Orthorhombic BaNiV2O7 from first principles

The starting structure is that of SrV3O7 (Pmmn), with the V on one of its sites replaced by Ni, and Sr replaced by Ba.

Method
VASP relaxed the atoms and the lattice in PBE+U, with PBE PAW potentials (O, V_pv, Ni_pv, Ba_sv_GW), a 520 eV cutoff, Gaussian smearing of 0.05 eV, U = 3.25 eV on V d, U = 6.2 eV on Ni d and 5×2×4 k-points along the computed cell's own vectors. r2SCAN was run once at that geometry, with no U, from the same starting spins. The spins are collinear and spin–orbit coupling is left out, so no moment has an orbital part. An atom's moment is the part within a sphere round it, so the atoms' moments needn't add up to the cell's. In a test, such moments on V to Ni lay typically 0.2 to 0.4 μB from measured ordered moments. In a test, a search of spin orders like the one below ended with antiparallel spins for three in four known antiferromagnets, and with parallel ones for seven in eight ferromagnets.

Computing times, on virtual CPUs of a shared Intel Xeon server
Method | k-points | Work | Runs | Total CPU time
PBE+U (VASP) | 5×2×4 | 1 cell of 22 atoms, relaxed | 24 | 52 h
r2SCAN (VASP) | 5×2×4 | 1 cell of 22 atoms, fixed geometry | 1 | 98 min
A total includes any relaxation, mostly from another method's geometry, and further runs for band edges, spin states, other properties or references, whose cells and meshes can differ.

A machine-learned potential finds that the relaxed structure, once disturbed, distorts and gains about 7 meV per atom or more. In a metal, r2SCAN tends to overstate moments. The PBE+U formation energy is against the pure elements, each relaxed by the same method but with no U on V or Ni. It includes the fitted corrections of Wang et al. (2021) that the Materials Project uses: −0.687 eV for each O, −1.700 eV for each V and −2.541 eV for each Ni. In a test on known compounds, such values lay typically 0.05 eV per atom from measured enthalpies, and over 0.18 in one case of ten. It doesn't show whether the crystal is stable against other compounds.

Results
Property | Method and value
Net spin moment of the 22-atom cell | PBE+U gives 5.55 μB, r2SCAN gives 6.33 μB
Formation energy | PBE+U gives −2.248 eV/atom
Volume | PBE+U gives 15.18 Å³ per atom

In PBE+U the state given has parallel spins, and no gap or one of under 0.1 eV. Its spins started with sizes of 3 μB on V and 3 μB on Ni. The crystal was first relaxed from a start with parallel spins, and one other pattern of signs was then tried at that geometry. The first state is the one given. The other had antiparallel spins that cancel, and lay 47 meV per atom of Ni above it. An order that wasn't tried may lie lower. The relaxation kept the symmetry of the atoms and their starting spins. Any distortions of under 0.02 Å were then averaged out. r2SCAN reached another spin state than PBE+U did.

Structure
The crystal is orthorhombic (Pmmn). Its 22-atom cell in POSCAR format:
BaNiV2O7
1.0
5.1892 0 0
0 11.1218 0
0 0 5.7863
O V Ni Ba
14 4 2 2
Direct
0.5 0 0.5768
0 0.5 0.4232
0 0.2125 0.6213
0.5 0.2875 0.3787
0.5 0.7125 0.3787
0 0.7875 0.6213
0.7429 0.137 0.0279
0.2429 0.363 0.9721
0.7571 0.637 0.9721
0.2571 0.863 0.0279
0.7571 0.363 0.9721
0.2571 0.137 0.0279
0.7429 0.863 0.0279
0.2429 0.637 0.9721
0.5 0.2648 0.0994
0.5 0.7352 0.0994
0 0.2352 0.9006
0 0.7648 0.9006
0.5 0 0.9019
0 0.5 0.0981
0 0 0.401
0.5 0.5 0.599

Spin moments in μB, in the same order of atoms:
PBE+U: 0.33 0.33 −0.02 −0.02 −0.02 −0.02 0.01 0.01 0.01 0.01 0.01 0.01 0.01 0.01 0.24 0.24 0.24 0.24 1.79 1.79 0.00 0.00
r2SCAN: 0.50 0.50 −0.02 −0.02 −0.02 −0.02 0.04 0.04 0.04 0.04 0.04 0.04 0.04 0.04 0.32 0.32 0.32 0.32 1.71 1.71 0.00 0.00